Relaxed structures: AlVC2

The amount of N in AlVC2 was varied, by putting it in place of one C atom (next to 1 Al and 3 V) in cells of 32 and 8 atoms. In each cell the atoms and the lattice relaxed.

N substituting for C (next to 1 Al and 3 V) in AlVC2 (P63mc), 6.25% N, spin-polarized, relaxed in PBEsol (GPAW):
{"group": "P3m1", "cell": {"a": 6.593, "c": 9.761}, "sites": [["Al", "1a", 0, 0, 0.0542], ["Al", "1b", "1/3", "2/3", 0.5521], ["Al", "3d", 0.0004, 0.5002, 0.0541], ["Al", "3d", 0.3342, 0.1671, 0.554], ["C", "1b", "1/3", "2/3", 0.7638], ["C", "1c", "2/3", "1/3", 0.4968], ["C", "1c", "2/3", "1/3", 0.999], ["C", "3d", 0.0026, 0.5013, 0.2661], ["C", "3d", 0.166, 0.332, 0.9997], ["C", "3d", 0.166, 0.3321, 0.4945], ["C", "3d", 0.3326, 0.1663, 0.765], ["N", "1a", 0, 0, 0.2582], ["V", "1c", "2/3", "1/3", 0.3081], ["V", "1c", "2/3", "1/3", 0.8101], ["V", "3d", 0.1652, 0.3303, 0.3063], ["V", "3d", 0.1668, 0.3336, 0.8103]]}
